Relaxed structures: Ge2Si5

One point defect at a time was put into Ge2Si5: Si-on-Ge antisite (site 3 of 4); Si interstitial; Cu interstitial. The perfect cell has 28 atoms. Its lattice was held, and the atoms relaxed.

Ge2Si5 (Imm2), relaxed in PBEsol (VASP):
{"group": "Imm2", "cell": {"a": 3.889, "b": 3.891, "c": 38.366}, "sites": [["Ge", "2a", 0, 0, 0.7494], ["Ge", "2a", 0, 0, 0.8946], ["Ge", "2b", 0, 0.5, 0.3567], ["Ge", "2b", 0, 0.5, 0.642], ["Si", "2a", 0, 0, 0.0358], ["Si", "2a", 0, 0, 0.1784], ["Si", "2a", 0, 0, 0.3205], ["Si", "2a", 0, 0, 0.4657], ["Si", "2a", 0, 0, 0.6057], ["Si", "2b", 0, 0.5, 0.0708], ["Si", "2b", 0, 0.5, 0.2131], ["Si", "2b", 0, 0.5, 0.5007], ["Si", "2b", 0, 0.5, 0.7858], ["Si", "2b", 0, 0.5, 0.9308]]}

Ge2Si5 (Imm2), relaxed in LDA (CP2K):
{"group": "Imm2", "cell": {"a": 3.852, "b": 3.853, "c": 37.999}, "sites": [["Ge", "2a", 0, 0, 0.3568], ["Ge", "2a", 0, 0, 0.6421], ["Ge", "2b", 0, 0.5, 0.7495], ["Ge", "2b", 0, 0.5, 0.8944], ["Si", "2a", 0, 0, 0.0709], ["Si", "2a", 0, 0, 0.2132], ["Si", "2a", 0, 0, 0.5006], ["Si", "2a", 0, 0, 0.7858], ["Si", "2a", 0, 0, 0.9305], ["Si", "2b", 0, 0.5, 0.0357], ["Si", "2b", 0, 0.5, 0.1784], ["Si", "2b", 0, 0.5, 0.3207], ["Si", "2b", 0, 0.5, 0.4655], ["Si", "2b", 0, 0.5, 0.6058]]}

A neutral Si-on-Ge antisite (site 3 of 4) in Ge2Si5 (Imm2), 28-atom cell, relaxed in PBEsol (VASP):
28
Lattice="-3.8909 3.8894 0 -3.8909 -3.8894 0 1.9454 1.9447 19.183" pbc="T T T"
Si -1.947 -1.943 0.028
Si -1.944 1.943 0.028
Si -5.836 0 1.374
Si -1.945 0 1.377
Si -3.892 0.003 2.723
Si -3.89 3.886 2.723
Si -3.891 -1.945 4.057
Si -3.891 1.945 4.07
Ge -1.952 -1.944 5.461
Ge -1.939 1.944 5.461
Si -5.836 0 6.858
Si -1.945 0 6.859
Si -3.891 0.024 8.196
Si -3.891 3.865 8.196
Ge -3.891 -1.945 9.57
Si -3.891 1.945 9.569
Si -5.812 1.945 10.943
Si -1.97 1.945 10.943
Si -1.945 0 12.282
Si -1.945 3.889 12.282
Ge -3.89 -0.008 13.673
Ge 0 0.008 13.673
Ge -3.891 1.945 15.122
Ge 0 1.945 15.139
Si -5.832 1.944 16.522
Si -1.949 1.945 16.522
Si -1.945 0 17.863
Si -1.945 3.889 17.865

A neutral Si interstitial in Ge2Si5 (Imm2), 28-atom cell, spin-polarized, relaxed in PBEsol (VASP):
29
Lattice="-3.8909 3.8894 0 -3.8909 -3.8894 0 1.9454 1.9447 19.183" pbc="T T T"
Si -2.006 1.924 0.058
Si -2.023 -1.98 0.17
Si -5.886 -0.049 1.441
Si -1.981 0.004 1.428
Si -3.931 0.013 2.749
Si -0.045 0.008 2.762
Si -3.926 -1.925 4.071
Si -3.94 1.959 4.072
Ge -1.986 -1.903 5.446
Ge -1.988 1.987 5.442
Si -1.987 0.044 6.819
Si -5.879 0.053 6.817
Si -3.934 0.061 8.127
Si -0.041 0.075 8.127
Ge -3.948 -1.872 9.516
Ge -3.895 2.02 9.485
Si -1.96 -1.805 10.824
Si -1.993 2.075 10.927
Si -2.017 0.098 12.214
Si -2.094 4.088 12.177
Ge -4.031 -0.058 13.555
Ge -0.12 0.098 13.642
Ge -2.667 2.049 14.203
Ge 0.088 1.969 15.234
Si -3.912 0.717 15.995
Si -5.768 1.935 16.65
Si -1.907 1.993 16.636
Si -1.967 0.01 17.935
Si -2.073 3.913 17.995

A neutral Cu interstitial in Ge2Si5 (Imm2), 28-atom cell, spin-polarized, relaxed in PBEsol (VASP):
29
Lattice="-3.8909 3.8894 0 -3.8909 -3.8894 0 1.9454 1.9447 19.183" pbc="T T T"
Si -5.836 0 1.294
Si -1.945 0 1.372
Si -3.913 0 2.659
Si -3.869 3.89 2.659
Si -3.891 -1.945 3.981
Si -3.891 1.945 3.98
Ge -1.945 -1.939 5.366
Ge -1.946 1.939 5.366
Si -5.836 0 6.747
Si -1.945 0 6.756
Si -3.893 -0.001 8.072
Si -3.888 3.891 8.072
Ge -3.891 -1.945 9.46
Ge -3.891 1.945 9.456
Si -5.834 1.945 10.845
Si -1.947 1.944 10.845
Si -1.945 0 12.168
Si -1.945 3.889 12.166
Ge -3.891 -0.003 13.54
Ge 0 0.003 13.54
Ge -3.891 1.945 14.986
Ge 0 1.945 14.996
Si -1.952 -1.944 16.407
Si -1.939 1.944 16.407
Si -1.945 0 17.78
Si -1.945 3.889 17.779
Cu -3.891 1.945 17.865
Si 0 0.056 19.162
Si 0 3.833 19.162

A neutral Cu interstitial in Ge2Si5 (Imm2), 28-atom cell, spin-polarized, relaxed in LDA (CP2K):
29
Lattice="-3.8535 3.8521 0 -3.8535 -3.8521 0 1.9267 1.926 18.9994" pbc="T T T"
Si -5.78 0 1.288
Si -1.927 0 1.351
Si -3.871 0 2.636
Si -3.836 3.852 2.636
Si -3.853 1.926 3.949
Si -3.853 -1.926 3.95
Ge -1.926 -1.922 5.32
Ge -1.927 1.922 5.32
Si -5.78 0 6.687
Si -1.927 0 6.694
Si -3.855 -0.001 8.001
Si 0.002 0.001 8.001
Ge -3.853 -1.926 9.374
Ge -3.853 1.926 9.37
Si -5.778 1.927 10.744
Si -1.929 1.925 10.744
Si -1.927 0 12.057
Si -1.927 3.852 12.056
Ge -3.854 -0.004 13.415
Ge 0 0.004 13.415
Ge -3.853 1.926 14.829
Ge 0 1.926 14.846
Si -1.933 -1.926 16.237
Si -1.92 1.926 16.237
Si -1.927 0 17.601
Si -1.927 3.852 17.6
Cu -3.853 1.926 17.679
Si 0 0.052 18.974
Si 0 3.8 18.974
